Relaxed structures: TiNi3

In TiNi3, every Ni atom was replaced by Al, Cu or Ir. Each began in the structure of TiNi3, and the atoms and the lattice relaxed within its symmetry.

TiNi3 (Pm-3m), relaxed in optB88-vdW (VASP):
{"group": "Pm-3m", "cell": {"a": 3.6}, "sites": [["Ni", "3c", 0, 0.5, 0.5], ["Ti", "1a", 0, 0, 0]]}

TiNi3 (Pm-3m), relaxed in TPSS (VASP):
{"group": "Pm-3m", "cell": {"a": 3.572}, "sites": [["Ni", "3c", 0, 0.5, 0.5], ["Ti", "1a", 0, 0, 0]]}

TiNi3 (Pm-3m), relaxed in HSE12s (our DFT code):
{"group": "Pm-3m", "cell": {"a": 3.554}, "sites": [["Ni", "3c", 0, 0.5, 0.5], ["Ti", "1a", 0, 0, 0]]}

TiAl3 (Pm-3m), relaxed in optB88-vdW (VASP):
{"group": "Pm-3m", "cell": {"a": 3.975}, "sites": [["Al", "3c", 0, 0.5, 0.5], ["Ti", "1a", 0, 0, 0]]}

TiAl3 (Pm-3m), relaxed in TPSS (VASP):
{"group": "Pm-3m", "cell": {"a": 3.955}, "sites": [["Al", "3c", 0, 0.5, 0.5], ["Ti", "1a", 0, 0, 0]]}

TiCu3 (Pm-3m), spin-polarized, relaxed in optB88-vdW (VASP):
{"group": "Pm-3m", "cell": {"a": 3.777}, "sites": [["Cu", "3c", 0, 0.5, 0.5], ["Ti", "1a", 0, 0, 0]]}

TiCu3 (Pm-3m), spin-polarized, relaxed in BEEF-vdW (VASP):
{"group": "Pm-3m", "cell": {"a": 3.81}, "sites": [["Cu", "3c", 0, 0.5, 0.5], ["Ti", "1a", 0, 0, 0]]}

TiCu3 (Pm-3m), spin-polarized, relaxed in TPSS (VASP):
{"group": "Pm-3m", "cell": {"a": 3.743}, "sites": [["Cu", "3c", 0, 0.5, 0.5], ["Ti", "1a", 0, 0, 0]]}

TiCu3 (Pm-3m), spin-polarized, relaxed in HSE12s (our DFT code) (doubtful):
{"group": "Pm-3m", "cell": {"a": 3.83}, "sites": [["Cu", "3c", 0, 0.5, 0.5], ["Ti", "1a", 0, 0, 0]]}

TiIr3 (Pm-3m), relaxed in optB88-vdW (VASP):
{"group": "Pm-3m", "cell": {"a": 3.882}, "sites": [["Ir", "3c", 0, 0.5, 0.5], ["Ti", "1a", 0, 0, 0]]}

TiIr3 (Pm-3m), relaxed in BEEF-vdW (VASP):
{"group": "Pm-3m", "cell": {"a": 3.883}, "sites": [["Ir", "3c", 0, 0.5, 0.5], ["Ti", "1a", 0, 0, 0]]}

TiIr3 (Pm-3m), held on the lattice of TiNi3, relaxed in r2SCAN (our DFT code):
{"group": "Pm-3m", "cell": {"a": 3.572}, "sites": [["Ir", "3c", 0, 0.5, 0.5], ["Ti", "1a", 0, 0, 0]]}

TiIr3 (Pm-3m), held on the lattice of TiNi3, relaxed in PBEsol (our DFT code):
{"group": "Pm-3m", "cell": {"a": 3.559}, "sites": [["Ir", "3c", 0, 0.5, 0.5], ["Ti", "1a", 0, 0, 0]]}

TiIr3 (Pm-3m), held on the lattice of TiNi3, relaxed in optB88-vdW (VASP):
{"group": "Pm-3m", "cell": {"a": 3.6}, "sites": [["Ir", "3c", 0, 0.5, 0.5], ["Ti", "1a", 0, 0, 0]]}

TiIr3 (Pm-3m), held on the lattice of TiNi3, relaxed in BEEF-vdW (VASP):
{"group": "Pm-3m", "cell": {"a": 3.623}, "sites": [["Ir", "3c", 0, 0.5, 0.5], ["Ti", "1a", 0, 0, 0]]}

TiIr3 (Pm-3m), held on the lattice of TiNi3, relaxed in TPSS (VASP):
{"group": "Pm-3m", "cell": {"a": 3.572}, "sites": [["Ir", "3c", 0, 0.5, 0.5], ["Ti", "1a", 0, 0, 0]]}

TiIr3 (Pm-3m), held on the lattice of TiNi3, relaxed in HSE06 (our DFT code):
{"group": "Pm-3m", "cell": {"a": 3.566}, "sites": [["Ir", "3c", 0, 0.5, 0.5], ["Ti", "1a", 0, 0, 0]]}

TiIr3 (Pm-3m), held on the lattice of TiNi3, relaxed in HSE12s (our DFT code):
{"group": "Pm-3m", "cell": {"a": 3.554}, "sites": [["Ir", "3c", 0, 0.5, 0.5], ["Ti", "1a", 0, 0, 0]]}
